Trigonal SnZn5Te6 from first principles

SnZn5Te6 was built from PbCd5S6 (P3m1; itself made from CdS by substitution) by replacing Cd by Zn, then replacing S by Te, then replacing Pb by Sn.

Structure relaxed by r2SCAN in the program VASP. Also run on that structure: the hybrid HSE06@PBE (GPAW). Relaxed separately: PBEsol (VASP).

Computing times, on virtual CPUs of a shared Intel Xeon server
Method | k-points | One run
r2SCAN (VASP) | 7×7×1 | not given
r2SCAN (GPAW) | 7×7×1 | 10 min on 4 CPUs
PBEsol (VASP) | 7×7×1 | not given
GLLB-SC (GPAW) | 7×7×1 | 2.1 min on 2 CPUs
HSE06@PBE (GPAW) | 4×4×1 | 1.9 min on 4 CPUs
One run is the wall time to compute the 12-atom cell from scratch, at fixed geometry with those k-points, plus any analysis of its bands, orbitals and charges, which differs between methods.

A machine-learned potential finds that this structure, once disturbed, distorts and gains at least 35 meV per atom. Spin-orbit coupling is left out of the properties listed below, though the crystal holds Te.

The crystal is trigonal (P3m1). Its primitive cell in extended XYZ format, in Å:
12
Lattice="4.3355 0 0 -2.1678 3.7547 0 0 0 22.7219" pbc="T T T"
Te 0 0 2.957
Te 0 2.503 6.484
Te 2.168 1.252 10.016
Te 0 0 13.536
Te 0 2.503 18.591
Te 2.168 1.252 22.153
Zn 0 0 0.272
Zn 0 2.503 3.797
Zn 2.168 1.252 7.328
Zn 0 0 10.841
Zn 2.168 1.252 19.472
Sn 0 2.503 15.204

Zn has 4 Te at 2.64 to 2.69 Å; Sn has 4 Te at 3.01 to 3.39 Å.

Property | Method and value
Band gap (eV) | r2SCAN gives 0.51, HSE06@PBE gives 0.99, PBEsol gives 0.32
Formation energy (eV/atom) | r2SCAN gives −0.451, PBEsol gives −0.307
Volume per atom (Å³) | r2SCAN gives 30.82, PBEsol gives 30.08
Harmonic-mean electron mass (m_e) | r2SCAN gives 0.693, PBEsol gives 0.622
Harmonic-mean hole mass (m_e) | r2SCAN gives 0.36, PBEsol gives 0.33

In r2SCAN the gap is indirect; the valence edge is mainly Te p.

At 0 K, the machine-learned potential SevenNet-l3i5 finds it unstable against strain.